Relaxed structures: RuCo2Ni2Si10

Biaxial strain was applied to RuCo2Ni2Si10 in the (0001) plane. Positive strain is tensile. The atoms and the rest of the lattice relaxed, so that the only stress is the imposed one.

RuCo2Ni2Si10 (R3m), unstable to distortion according to a learned potential, relaxed in PBEsol (VASP):
{"group": "R3m", "cell": {"a": 3.781, "c": 47.616}, "sites": [["Co", "3a", 0, 0, 0.403], ["Co", "3a", 0, 0, 0.8014], ["Ni", "3a", 0, 0, 0.1991], ["Ni", "3a", 0, 0, 0.5967], ["Ru", "3a", 0, 0, 0.9994], ["Si", "3a", 0, 0, 0.0529], ["Si", "3a", 0, 0, 0.1489], ["Si", "3a", 0, 0, 0.2479], ["Si", "3a", 0, 0, 0.3559], ["Si", "3a", 0, 0, 0.451], ["Si", "3a", 0, 0, 0.5481], ["Si", "3a", 0, 0, 0.6464], ["Si", "3a", 0, 0, 0.7526], ["Si", "3a", 0, 0, 0.8484], ["Si", "3a", 0, 0, 0.9484]]}

RuCo2Ni2Si10 (R3m), +1.2% biaxial strain in the (0001) plane, relaxed in PBEsol (VASP):
{"group": "R3m", "cell": {"a": 3.826, "c": 47.07}, "sites": [["Co", "3a", 0, 0, 0.4028], ["Co", "3a", 0, 0, 0.801], ["Ni", "3a", 0, 0, 0.1991], ["Ni", "3a", 0, 0, 0.597], ["Ru", "3a", 0, 0, 0.9997], ["Si", "3a", 0, 0, 0.0532], ["Si", "3a", 0, 0, 0.1484], ["Si", "3a", 0, 0, 0.2485], ["Si", "3a", 0, 0, 0.3549], ["Si", "3a", 0, 0, 0.4512], ["Si", "3a", 0, 0, 0.5479], ["Si", "3a", 0, 0, 0.6475], ["Si", "3a", 0, 0, 0.7517], ["Si", "3a", 0, 0, 0.8486], ["Si", "3a", 0, 0, 0.9483]]}

RuCo2Ni2Si10 (R3m), +2.4% biaxial strain in the (0001) plane, relaxed in PBEsol (VASP):
{"group": "R3m", "cell": {"a": 3.872, "c": 46.627}, "sites": [["Co", "3a", 0, 0, 0.4026], ["Co", "3a", 0, 0, 0.8008], ["Ni", "3a", 0, 0, 0.1992], ["Ni", "3a", 0, 0, 0.5972], ["Ru", "3a", 0, 0, 0.9999], ["Si", "3a", 0, 0, 0.0535], ["Si", "3a", 0, 0, 0.1481], ["Si", "3a", 0, 0, 0.249], ["Si", "3a", 0, 0, 0.3541], ["Si", "3a", 0, 0, 0.4514], ["Si", "3a", 0, 0, 0.5477], ["Si", "3a", 0, 0, 0.6483], ["Si", "3a", 0, 0, 0.7511], ["Si", "3a", 0, 0, 0.8488], ["Si", "3a", 0, 0, 0.9482]]}

RuCo2Ni2Si10 (R3m), +3.6% biaxial strain in the (0001) plane, relaxed in PBEsol (VASP):
{"group": "R3m", "cell": {"a": 3.917, "c": 46.239}, "sites": [["Co", "3a", 0, 0, 0.4024], ["Co", "3a", 0, 0, 0.8006], ["Ni", "3a", 0, 0, 0.1992], ["Ni", "3a", 0, 0, 0.5975], ["Ru", "3a", 0, 0, 0.0001], ["Si", "3a", 0, 0, 0.0538], ["Si", "3a", 0, 0, 0.1478], ["Si", "3a", 0, 0, 0.2495], ["Si", "3a", 0, 0, 0.3533], ["Si", "3a", 0, 0, 0.4516], ["Si", "3a", 0, 0, 0.5476], ["Si", "3a", 0, 0, 0.649], ["Si", "3a", 0, 0, 0.7505], ["Si", "3a", 0, 0, 0.8491], ["Si", "3a", 0, 0, 0.9481]]}

RuCo2Ni2Si10 (R3m), +3.6% biaxial strain in the (0001) plane, other dimensions held, relaxed in PBEsol (VASP):
{"group": "R3m", "cell": {"a": 3.917, "c": 47.619}, "sites": [["Co", "3a", 0, 0, 0.4026], ["Co", "3a", 0, 0, 0.8008], ["Ni", "3a", 0, 0, 0.1991], ["Ni", "3a", 0, 0, 0.5973], ["Ru", "3a", 0, 0, 0.9999], ["Si", "3a", 0, 0, 0.0532], ["Si", "3a", 0, 0, 0.1481], ["Si", "3a", 0, 0, 0.2489], ["Si", "3a", 0, 0, 0.3544], ["Si", "3a", 0, 0, 0.4511], ["Si", "3a", 0, 0, 0.5479], ["Si", "3a", 0, 0, 0.6484], ["Si", "3a", 0, 0, 0.7512], ["Si", "3a", 0, 0, 0.8486], ["Si", "3a", 0, 0, 0.9485]]}
